Crystal record: TaNbW2Se6Te2 (P3m1)

TaNbW2Se6Te2 was derived from TaPtSe3Te (P3m1; itself made from PtSe2 by substitution) by making a 2 + 2 superlattice of Ta and Nb (0001) planes (on the ordered crystal's own axes), then replacing Pt by W.

The geometry is from r2SCAN+rVV10 (our DFT code, 500 eV cutoff) under symmetry constraints. Single-point runs followed with the hybrid HSE06 (our DFT code). Values from rVV10 (our DFT code) follow a separate relaxation.

Computing times, on virtual CPUs of a shared AMD EPYC server
Method | k-points | One run
r2SCAN+rVV10 (our DFT code) | 10×10×1 | 1.8 min on 4 CPUs
r2SCAN+rVV10 (VASP) | 10×10×1 | not given
rVV10 (our DFT code) | 10×10×1 | 1.9 min on 2 CPUs
MS-PBEl (VASP) | 10×10×1 | not given
HSE06 (our DFT code) | 10×10×1 | 4.2 min on 16 CPUs
One run is the wall time to compute the 24-atom cell from scratch, at fixed geometry with those k-points, plus any analysis of its bands, orbitals and charges, which differs between methods.

A machine-learned potential finds that this structure, once disturbed, distorts and gains at least 78 meV per atom. HSE06 tends to make a metal's bands too wide and its moments too large, so a GGA is often nearer to measurement. The density of states is a broadened average over interpolated bands, and can be 20% or more from the value at the Fermi level itself.

The crystal is trigonal (P3m1). Its primitive cell in extended XYZ format, in Å:
24
Lattice="3.4694 0 0 -1.7347 3.0046 0 0 0 52.0547" pbc="T T T"
Se 1.735 1.002 5.024
Se 1.735 1.002 18.03
Se 1.735 1.002 31.034
Se 1.735 1.002 44.055
Se 1.735 1.002 11.17
Se 1.735 1.002 24.177
Se 1.735 1.002 37.223
Se 1.735 1.002 50.244
Se 0 2.003 8.218
Se 0 2.003 21.224
Se 0 2.003 34.227
Se 0 2.003 47.248
Te 0 2.003 1.726
Te 0 2.003 14.737
Te 0 2.003 27.743
Te 0 2.003 40.76
Nb 0 0 12.801
Nb 0 0 25.807
Ta 0 0 38.841
Ta 0 0 51.862
W 0 0 6.623
W 0 0 19.628
W 0 0 32.632
W 0 0 45.653

Property | r2SCAN+rVV10 | HSE06 | rVV10
Formation energy (eV/atom) | −0.475 | n/a | −0.335
Volume per atom (Å³) | 22.61 | n/a | 23.32
Density of states within 0.4 eV of E_F (states/eV per atom) | 0.50 | 0.42 | 0.57

It has no band gap in r2SCAN+rVV10, and the states at the Fermi level are mainly Se p, W d and Nb d. It has none in HSE06 either.